Relaxed structures: Mg4In3

In Mg4In3, one Mg atom in 16 (next to 9 In and 3 Mg) was replaced by Cu, Ag or Pb. All runs used one cell of 28 atoms, in which the atoms and the lattice relaxed.

Cu substituting for Mg (next to 9 In and 3 Mg) in Mg4In3 (P63/m), 1 in 16, relaxed in r2SCAN:
{"group": "P-6", "cell": {"a": 8.276, "c": 10.626}, "sites": [["Cu", "1a", 0, 0, 0], ["In", "3j", 0.1195, 0.7179, 0], ["In", "3k", 0.1327, 0.7112, 0.5], ["In", "6l", 0.044, 0.2416, 0.2456], ["Mg", "1b", 0, 0, 0.5], ["Mg", "2h", "1/3", "2/3", 0.2393], ["Mg", "3j", 0.4243, 0.1305, 0], ["Mg", "3k", 0.4306, 0.1356, 0.5], ["Mg", "6l", 0.4721, 0.3734, 0.2503]]}

Cu substituting for Mg (next to 9 In and 3 Mg) in Mg4In3 (P63/m), 1 in 16, relaxed in PBEsol:
{"group": "P-6", "cell": {"a": 8.242, "c": 10.591}, "sites": [["Cu", "1a", 0, 0, 0], ["In", "3j", 0.1225, 0.7165, 0], ["In", "3k", 0.133, 0.7118, 0.5], ["In", "6l", 0.0442, 0.2401, 0.2442], ["Mg", "1b", 0, 0, 0.5], ["Mg", "2h", "1/3", "2/3", 0.2424], ["Mg", "3j", 0.4218, 0.1317, 0], ["Mg", "3k", 0.4293, 0.1355, 0.5], ["Mg", "6l", 0.4729, 0.3751, 0.2502]]}

Cu substituting for Mg (next to 9 In and 3 Mg) in Mg4In3 (P63/m), 1 in 16, relaxed in HSE06:
{"group": "P-6", "cell": {"a": 8.315, "c": 10.709}, "sites": [["Cu", "1a", 0, 0, 0], ["In", "3j", 0.1228, 0.7165, 0], ["In", "3k", 0.1325, 0.7121, 0.5], ["In", "6l", 0.045, 0.242, 0.2449], ["Mg", "1b", 0, 0, 0.5], ["Mg", "2h", "1/3", "2/3", 0.2428], ["Mg", "3j", 0.4244, 0.1324, 0], ["Mg", "3k", 0.4305, 0.1358, 0.5], ["Mg", "6l", 0.4728, 0.374, 0.25]]}

Ag substituting for Mg (next to 9 In and 3 Mg) in Mg4In3 (P63/m), 1 in 16, relaxed in r2SCAN:
{"group": "P-6", "cell": {"a": 8.308, "c": 10.652}, "sites": [["Ag", "1a", 0, 0, 0], ["In", "3j", 0.1262, 0.711, 0], ["In", "3k", 0.1312, 0.7108, 0.5], ["In", "6l", 0.0451, 0.2444, 0.2477], ["Mg", "1b", 0, 0, 0.5], ["Mg", "2h", "1/3", "2/3", 0.2461], ["Mg", "3j", 0.4253, 0.1337, 0], ["Mg", "3k", 0.4314, 0.1356, 0.5], ["Mg", "6l", 0.4716, 0.3727, 0.2498]]}

Ag substituting for Mg (next to 9 In and 3 Mg) in Mg4In3 (P63/m), 1 in 16, relaxed in PBEsol:
{"group": "P-6", "cell": {"a": 8.273, "c": 10.614}, "sites": [["Ag", "1a", 0, 0, 0], ["In", "3j", 0.1272, 0.7104, 0], ["In", "3k", 0.1319, 0.7109, 0.5], ["In", "6l", 0.0454, 0.2428, 0.2466], ["Mg", "1b", 0, 0, 0.5], ["Mg", "2h", "1/3", "2/3", 0.2468], ["Mg", "3j", 0.4226, 0.1341, 0], ["Mg", "3k", 0.43, 0.1357, 0.5], ["Mg", "6l", 0.4725, 0.3745, 0.2497]]}

Ag substituting for Mg (next to 9 In and 3 Mg) in Mg4In3 (P63/m), 1 in 16, relaxed in HSE06:
{"group": "P-6", "cell": {"a": 8.346, "c": 10.729}, "sites": [["Ag", "1a", 0, 0, 0], ["In", "3j", 0.1276, 0.7108, 0], ["In", "3k", 0.1315, 0.7112, 0.5], ["In", "6l", 0.0462, 0.2445, 0.2474], ["Mg", "1b", 0, 0, 0.5], ["Mg", "2h", "1/3", "2/3", 0.2469], ["Mg", "3j", 0.4253, 0.1347, 0], ["Mg", "3k", 0.4313, 0.1363, 0.5], ["Mg", "6l", 0.4726, 0.3734, 0.2496]]}

Pb substituting for Mg (next to 9 In and 3 Mg) in Mg4In3 (P63/m), 1 in 16, relaxed in r2SCAN:
{"group": "P-6", "cell": {"a": 8.431, "c": 10.658}, "sites": [["In", "3j", 0.1327, 0.6976, 0], ["In", "3k", 0.1283, 0.7077, 0.5], ["In", "6l", 0.0446, 0.2523, 0.2582], ["Mg", "1b", 0, 0, 0.5], ["Mg", "2h", "1/3", "2/3", 0.2533], ["Mg", "3j", 0.4313, 0.1394, 0], ["Mg", "3k", 0.435, 0.1391, 0.5], ["Mg", "6l", 0.47, 0.3703, 0.2498], ["Pb", "1a", 0, 0, 0]]}

Pb substituting for Mg (next to 9 In and 3 Mg) in Mg4In3 (P63/m), 1 in 16, relaxed in PBEsol:
{"group": "P-6", "cell": {"a": 8.405, "c": 10.605}, "sites": [["In", "3j", 0.133, 0.6981, 0], ["In", "3k", 0.1296, 0.7076, 0.5], ["In", "6l", 0.0448, 0.2504, 0.2576], ["Mg", "1b", 0, 0, 0.5], ["Mg", "2h", "1/3", "2/3", 0.2526], ["Mg", "3j", 0.4311, 0.1396, 0], ["Mg", "3k", 0.4341, 0.1396, 0.5], ["Mg", "6l", 0.4706, 0.3713, 0.2498], ["Pb", "1a", 0, 0, 0]]}

Pb substituting for Mg (next to 9 In and 3 Mg) in Mg4In3 (P63/m), 1 in 16, relaxed in HSE06:
{"group": "P-6", "cell": {"a": 8.471, "c": 10.725}, "sites": [["In", "3j", 0.1328, 0.6983, 0], ["In", "3k", 0.1293, 0.7083, 0.5], ["In", "6l", 0.0453, 0.2514, 0.2578], ["Mg", "1b", 0, 0, 0.5], ["Mg", "2h", "1/3", "2/3", 0.2527], ["Mg", "3j", 0.4326, 0.1406, 0], ["Mg", "3k", 0.4351, 0.14, 0.5], ["Mg", "6l", 0.4713, 0.3709, 0.2499], ["Pb", "1a", 0, 0, 0]]}
